Pt5AlSi (P4/mmm)

The starting structure is a calculated one from the Alexandria database (agm002135479).

Structure relaxed by r2SCAN in our DFT code. Relaxed separately: the hybrid HSE06 (our DFT code), PBEsol (our DFT code) and the machine-learned potential PET-OMat-S.

Computing times, on virtual CPUs of a shared AMD EPYC server
Method | k-points | One run
r2SCAN (our DFT code) | 9×9×5 | 37 s on 1 CPU
r2SCAN (GPAW) | 9×9×5 | not given
PBEsol (our DFT code) | 9×9×5 | 16 s on 1 CPU
r2SCAN+SOC (our DFT code) | 9×9×5 | 51 s on 1 CPU
MS-PBEl (VASP) | 9×9×5 | not given
HSE06 (our DFT code) | 7×7×4 | 53 s on 2 CPUs
PET-OMat-S | n/a | under 1 s on 1 CPU
One run is the wall time to compute the 7-atom cell from scratch, at fixed geometry with those k-points, plus any analysis of its bands, orbitals and charges, which differs between methods.

HSE06 tends to make a metal's bands too wide and its moments too large, so a GGA is often nearer to measurement. The density of states is a broadened average over interpolated bands, and can be 20% or more from the value at the Fermi level itself.

Tetragonal, P4/mmm (No. 123), with a = 3.905 Å, c = 6.916 Å
Al 1c (1/2, 1/2, 0)
Si 1b (0, 0, 1/2)
Pt 1a (0, 0, 0), 4i (0, 1/2, 0.286)

At 0 K, PBEsol finds no imaginary vibration at the zone centre.

Property | r2SCAN | HSE06 | PBEsol | PET-OMat-S
Formation energy (eV/atom) | −0.745 | −0.869 | −0.719 | −0.704
Volume per atom (Å³) | 15.07 | 14.96 | 14.90 | 15.40
Bulk modulus (GPa) | n/a | 239 | 242 | 205
Density of states at E_F (states/eV per atom) | 0.44 | 0.33 | 0.46 | n/a
Shear modulus (GPa) | n/a | 96 | 97 | 78
Debye temperature from elasticity (K) | n/a | 328 | 330 | 298
Highest phonon at Γ (cm⁻¹) | n/a | n/a | 386 | 361

It has no band gap in r2SCAN, and the states at the Fermi level are mainly Pt d. It has none in HSE06 either.